Relaxed structures: InAl6N7

A uniaxial stress strained InAl6N7 along [0001]. Positive strain is tensile. Indices refer to the conventional cell of the ordered crystal (R3m). On the cubic axes of the simpler crystal in which Al and In aren't told apart, [0001] is of the type <111>. The atoms and the rest of the lattice relaxed, so that the only stress is the imposed one.

InAl6N7 (R3m), relaxed in r2SCAN:
{"group": "R3m", "cell": {"a": 3.146, "c": 54.444}, "sites": [["Al", "3a", 0, 0, 0.1437], ["Al", "3a", 0, 0, 0.282], ["Al", "3a", 0, 0, 0.431], ["Al", "3a", 0, 0, 0.5693], ["Al", "3a", 0, 0, 0.7182], ["Al", "3a", 0, 0, 0.8565], ["In", "3a", 0, 0, 0.0006], ["N", "3a", 0, 0, 0.0406], ["N", "3a", 0, 0, 0.1784], ["N", "3a", 0, 0, 0.3161], ["N", "3a", 0, 0, 0.4657], ["N", "3a", 0, 0, 0.604], ["N", "3a", 0, 0, 0.7529], ["N", "3a", 0, 0, 0.8912]]}

InAl6N7 (R3m), relaxed in r2SCAN+D3(BJ):
{"group": "R3m", "cell": {"a": 3.136, "c": 54.285}, "sites": [["Al", "3a", 0, 0, 0.1435], ["Al", "3a", 0, 0, 0.2818], ["Al", "3a", 0, 0, 0.4308], ["Al", "3a", 0, 0, 0.569], ["Al", "3a", 0, 0, 0.7181], ["Al", "3a", 0, 0, 0.8563], ["In", "3a", 0, 0, 0.9993], ["N", "3a", 0, 0, 0.1088], ["N", "3a", 0, 0, 0.2471], ["N", "3a", 0, 0, 0.3961], ["N", "3a", 0, 0, 0.5343], ["N", "3a", 0, 0, 0.684], ["N", "3a", 0, 0, 0.8216], ["N", "3a", 0, 0, 0.9594]]}

InAl6N7 (R3m), -0.5% uniaxial strain along [0001], relaxed in r2SCAN:
{"group": "R3m", "cell": {"a": 3.149, "c": 54.172}, "sites": [["Al", "3a", 0, 0, 0.1437], ["Al", "3a", 0, 0, 0.2819], ["Al", "3a", 0, 0, 0.4309], ["Al", "3a", 0, 0, 0.5692], ["Al", "3a", 0, 0, 0.7181], ["Al", "3a", 0, 0, 0.8565], ["In", "3a", 0, 0, 0.0006], ["N", "3a", 0, 0, 0.0407], ["N", "3a", 0, 0, 0.1785], ["N", "3a", 0, 0, 0.3161], ["N", "3a", 0, 0, 0.4657], ["N", "3a", 0, 0, 0.604], ["N", "3a", 0, 0, 0.7529], ["N", "3a", 0, 0, 0.8912]]}

InAl6N7 (R3m), -0.5% uniaxial strain along [0001], relaxed in PBEsol:
{"group": "R3m", "cell": {"a": 3.153, "c": 54.198}, "sites": [["Al", "3a", 0, 0, 0.1435], ["Al", "3a", 0, 0, 0.282], ["Al", "3a", 0, 0, 0.4307], ["Al", "3a", 0, 0, 0.5692], ["Al", "3a", 0, 0, 0.718], ["Al", "3a", 0, 0, 0.8564], ["In", "3a", 0, 0, 0.9994], ["N", "3a", 0, 0, 0.1087], ["N", "3a", 0, 0, 0.2471], ["N", "3a", 0, 0, 0.3959], ["N", "3a", 0, 0, 0.5343], ["N", "3a", 0, 0, 0.6838], ["N", "3a", 0, 0, 0.8215], ["N", "3a", 0, 0, 0.9594]]}

InAl6N7 (R3m), -0.5% uniaxial strain along [0001], relaxed in r2SCAN+D3(BJ):
{"group": "R3m", "cell": {"a": 3.139, "c": 54.014}, "sites": [["Al", "3a", 0, 0, 0.1437], ["Al", "3a", 0, 0, 0.2819], ["Al", "3a", 0, 0, 0.4309], ["Al", "3a", 0, 0, 0.5692], ["Al", "3a", 0, 0, 0.7181], ["Al", "3a", 0, 0, 0.8565], ["In", "3a", 0, 0, 0.0006], ["N", "3a", 0, 0, 0.0407], ["N", "3a", 0, 0, 0.1785], ["N", "3a", 0, 0, 0.3161], ["N", "3a", 0, 0, 0.4657], ["N", "3a", 0, 0, 0.604], ["N", "3a", 0, 0, 0.7529], ["N", "3a", 0, 0, 0.8912]]}

InAl6N7 (R3m), +0.5% uniaxial strain along [0001], relaxed in r2SCAN:
{"group": "R3m", "cell": {"a": 3.143, "c": 54.716}, "sites": [["Al", "3a", 0, 0, 0.1438], ["Al", "3a", 0, 0, 0.282], ["Al", "3a", 0, 0, 0.431], ["Al", "3a", 0, 0, 0.5693], ["Al", "3a", 0, 0, 0.7182], ["Al", "3a", 0, 0, 0.8565], ["In", "3a", 0, 0, 0.0007], ["N", "3a", 0, 0, 0.0406], ["N", "3a", 0, 0, 0.1784], ["N", "3a", 0, 0, 0.316], ["N", "3a", 0, 0, 0.4656], ["N", "3a", 0, 0, 0.6039], ["N", "3a", 0, 0, 0.7529], ["N", "3a", 0, 0, 0.8911]]}

InAl6N7 (R3m), +0.5% uniaxial strain along [0001], relaxed in PBEsol:
{"group": "R3m", "cell": {"a": 3.147, "c": 54.743}, "sites": [["Al", "3a", 0, 0, 0.1437], ["Al", "3a", 0, 0, 0.2821], ["Al", "3a", 0, 0, 0.4309], ["Al", "3a", 0, 0, 0.5693], ["Al", "3a", 0, 0, 0.7181], ["Al", "3a", 0, 0, 0.8565], ["In", "3a", 0, 0, 0.0007], ["N", "3a", 0, 0, 0.0405], ["N", "3a", 0, 0, 0.1784], ["N", "3a", 0, 0, 0.3162], ["N", "3a", 0, 0, 0.4656], ["N", "3a", 0, 0, 0.604], ["N", "3a", 0, 0, 0.7528], ["N", "3a", 0, 0, 0.8912]]}

InAl6N7 (R3m), +0.5% uniaxial strain along [0001], relaxed in r2SCAN+D3(BJ):
{"group": "R3m", "cell": {"a": 3.133, "c": 54.557}, "sites": [["Al", "3a", 0, 0, 0.1435], ["Al", "3a", 0, 0, 0.2818], ["Al", "3a", 0, 0, 0.4307], ["Al", "3a", 0, 0, 0.569], ["Al", "3a", 0, 0, 0.718], ["Al", "3a", 0, 0, 0.8562], ["In", "3a", 0, 0, 0.9993], ["N", "3a", 0, 0, 0.1089], ["N", "3a", 0, 0, 0.2471], ["N", "3a", 0, 0, 0.3961], ["N", "3a", 0, 0, 0.5344], ["N", "3a", 0, 0, 0.684], ["N", "3a", 0, 0, 0.8216], ["N", "3a", 0, 0, 0.9594]]}

InAl6N7 (R3m), +1% uniaxial strain along [0001], relaxed in r2SCAN:
{"group": "R3m", "cell": {"a": 3.141, "c": 54.988}, "sites": [["Al", "3a", 0, 0, 0.1434], ["Al", "3a", 0, 0, 0.2818], ["Al", "3a", 0, 0, 0.4307], ["Al", "3a", 0, 0, 0.569], ["Al", "3a", 0, 0, 0.718], ["Al", "3a", 0, 0, 0.8562], ["In", "3a", 0, 0, 0.9993], ["N", "3a", 0, 0, 0.1089], ["N", "3a", 0, 0, 0.2472], ["N", "3a", 0, 0, 0.3961], ["N", "3a", 0, 0, 0.5344], ["N", "3a", 0, 0, 0.684], ["N", "3a", 0, 0, 0.8217], ["N", "3a", 0, 0, 0.9594]]}

InAl6N7 (R3m), +1% uniaxial strain along [0001], relaxed in PBEsol:
{"group": "R3m", "cell": {"a": 3.145, "c": 55.015}, "sites": [["Al", "3a", 0, 0, 0.1434], ["Al", "3a", 0, 0, 0.2819], ["Al", "3a", 0, 0, 0.4306], ["Al", "3a", 0, 0, 0.569], ["Al", "3a", 0, 0, 0.7179], ["Al", "3a", 0, 0, 0.8562], ["In", "3a", 0, 0, 0.9992], ["N", "3a", 0, 0, 0.1088], ["N", "3a", 0, 0, 0.2472], ["N", "3a", 0, 0, 0.396], ["N", "3a", 0, 0, 0.5344], ["N", "3a", 0, 0, 0.6839], ["N", "3a", 0, 0, 0.8216], ["N", "3a", 0, 0, 0.9596]]}

InAl6N7 (R3m), +1% uniaxial strain along [0001], relaxed in r2SCAN+D3(BJ):
{"group": "R3m", "cell": {"a": 3.131, "c": 54.828}, "sites": [["Al", "3a", 0, 0, 0.1438], ["Al", "3a", 0, 0, 0.282], ["Al", "3a", 0, 0, 0.4311], ["Al", "3a", 0, 0, 0.5693], ["Al", "3a", 0, 0, 0.7183], ["Al", "3a", 0, 0, 0.8566], ["In", "3a", 0, 0, 0.0008], ["N", "3a", 0, 0, 0.0406], ["N", "3a", 0, 0, 0.1783], ["N", "3a", 0, 0, 0.3159], ["N", "3a", 0, 0, 0.4656], ["N", "3a", 0, 0, 0.6039], ["N", "3a", 0, 0, 0.7529], ["N", "3a", 0, 0, 0.8911]]}

InAl6N7 (R3m), +1% uniaxial strain along [0001], other dimensions held, relaxed in r2SCAN:
{"group": "R3m", "cell": {"a": 3.146, "c": 54.988}, "sites": [["Al", "3a", 0, 0, 0.1434], ["Al", "3a", 0, 0, 0.2818], ["Al", "3a", 0, 0, 0.4307], ["Al", "3a", 0, 0, 0.569], ["Al", "3a", 0, 0, 0.718], ["Al", "3a", 0, 0, 0.8562], ["In", "3a", 0, 0, 0.9993], ["N", "3a", 0, 0, 0.1089], ["N", "3a", 0, 0, 0.2472], ["N", "3a", 0, 0, 0.3961], ["N", "3a", 0, 0, 0.5344], ["N", "3a", 0, 0, 0.684], ["N", "3a", 0, 0, 0.8216], ["N", "3a", 0, 0, 0.9594]]}

InAl6N7 (R3m), +1% uniaxial strain along [0001], other dimensions held, relaxed in PBEsol:
{"group": "R3m", "cell": {"a": 3.15, "c": 55.015}, "sites": [["Al", "3a", 0, 0, 0.1437], ["Al", "3a", 0, 0, 0.2821], ["Al", "3a", 0, 0, 0.4309], ["Al", "3a", 0, 0, 0.5694], ["Al", "3a", 0, 0, 0.7181], ["Al", "3a", 0, 0, 0.8566], ["In", "3a", 0, 0, 0.0007], ["N", "3a", 0, 0, 0.0404], ["N", "3a", 0, 0, 0.1784], ["N", "3a", 0, 0, 0.3161], ["N", "3a", 0, 0, 0.4656], ["N", "3a", 0, 0, 0.604], ["N", "3a", 0, 0, 0.7528], ["N", "3a", 0, 0, 0.8912]]}

InAl6N7 (R3m), +1% uniaxial strain along [0001], other dimensions held, relaxed in r2SCAN+D3(BJ):
{"group": "R3m", "cell": {"a": 3.136, "c": 54.828}, "sites": [["Al", "3a", 0, 0, 0.1438], ["Al", "3a", 0, 0, 0.282], ["Al", "3a", 0, 0, 0.431], ["Al", "3a", 0, 0, 0.5693], ["Al", "3a", 0, 0, 0.7183], ["Al", "3a", 0, 0, 0.8566], ["In", "3a", 0, 0, 0.0007], ["N", "3a", 0, 0, 0.0406], ["N", "3a", 0, 0, 0.1784], ["N", "3a", 0, 0, 0.316], ["N", "3a", 0, 0, 0.4656], ["N", "3a", 0, 0, 0.6039], ["N", "3a", 0, 0, 0.7529], ["N", "3a", 0, 0, 0.8911]]}
